Relaxed structures: NaBi

In NaBi, every Bi atom was replaced by As, Sb or Pb. Each began in the structure of NaBi, and the atoms and the lattice relaxed within its symmetry.

NaBi (P4/mmm), relaxed in optB88-vdW (SIESTA):
{"group": "P4/mmm", "cell": {"a": 3.449, "c": 4.872}, "sites": [["Bi", "1a", 0, 0, 0], ["Na", "1d", 0.5, 0.5, 0.5]]}

NaAs (P4/mmm), unstable to distortion according to a learned potential, relaxed in PBEsol (GPAW):
{"group": "P4/mmm", "cell": {"a": 2.95, "c": 4.515}, "sites": [["As", "1a", 0, 0, 0], ["Na", "1d", 0.5, 0.5, 0.5]]}

NaAs (P4/mmm), unstable to distortion according to a learned potential, relaxed in PBE+D3 (VASP):
{"group": "P4/mmm", "cell": {"a": 2.948, "c": 4.482}, "sites": [["As", "1a", 0, 0, 0], ["Na", "1d", 0.5, 0.5, 0.5]]}

NaAs (P4/mmm), unstable to distortion according to a learned potential, relaxed in optB88-vdW (SIESTA):
{"group": "P4/mmm", "cell": {"a": 3.041, "c": 4.499}, "sites": [["As", "1a", 0, 0, 0], ["Na", "1d", 0.5, 0.5, 0.5]]}

NaSb (P4/mmm), unstable to distortion according to a learned potential, relaxed in PBEsol (GPAW):
{"group": "P4/mmm", "cell": {"a": 3.233, "c": 4.803}, "sites": [["Na", "1d", 0.5, 0.5, 0.5], ["Sb", "1a", 0, 0, 0]]}

NaSb (P4/mmm), unstable to distortion according to a learned potential, relaxed in PBE+D3 (VASP):
{"group": "P4/mmm", "cell": {"a": 3.244, "c": 4.778}, "sites": [["Na", "1d", 0.5, 0.5, 0.5], ["Sb", "1a", 0, 0, 0]]}

NaSb (P4/mmm), unstable to distortion according to a learned potential, relaxed in optB88-vdW (SIESTA):
{"group": "P4/mmm", "cell": {"a": 3.323, "c": 4.809}, "sites": [["Na", "1d", 0.5, 0.5, 0.5], ["Sb", "1a", 0, 0, 0]]}

NaPb (P4/mmm), relaxed in PBEsol (GPAW):
{"group": "P4/mmm", "cell": {"a": 3.32, "c": 4.961}, "sites": [["Na", "1d", 0.5, 0.5, 0.5], ["Pb", "1a", 0, 0, 0]]}

NaPb (P4/mmm), relaxed in PBE+D3 (VASP):
{"group": "P4/mmm", "cell": {"a": 3.38, "c": 4.83}, "sites": [["Na", "1d", 0.5, 0.5, 0.5], ["Pb", "1a", 0, 0, 0]]}

NaPb (P4/mmm), relaxed in optB88-vdW (SIESTA):
{"group": "P4/mmm", "cell": {"a": 3.442, "c": 4.843}, "sites": [["Na", "1d", 0.5, 0.5, 0.5], ["Pb", "1a", 0, 0, 0]]}

NaSb (P4/mmm), held on the lattice of NaBi, relaxed in PBEsol (GPAW):
{"group": "P4/mmm", "cell": {"a": 3.364, "c": 4.897}, "sites": [["Na", "1d", 0.5, 0.5, 0.5], ["Sb", "1a", 0, 0, 0]]}

NaSb (P4/mmm), held on the lattice of NaBi, relaxed in PBE+D3 (VASP):
{"group": "P4/mmm", "cell": {"a": 3.375, "c": 4.859}, "sites": [["Na", "1d", 0.5, 0.5, 0.5], ["Sb", "1a", 0, 0, 0]]}

NaSb (P4/mmm), held on the lattice of NaBi, relaxed in optB88-vdW (SIESTA):
{"group": "P4/mmm", "cell": {"a": 3.449, "c": 4.872}, "sites": [["Na", "1d", 0.5, 0.5, 0.5], ["Sb", "1a", 0, 0, 0]]}
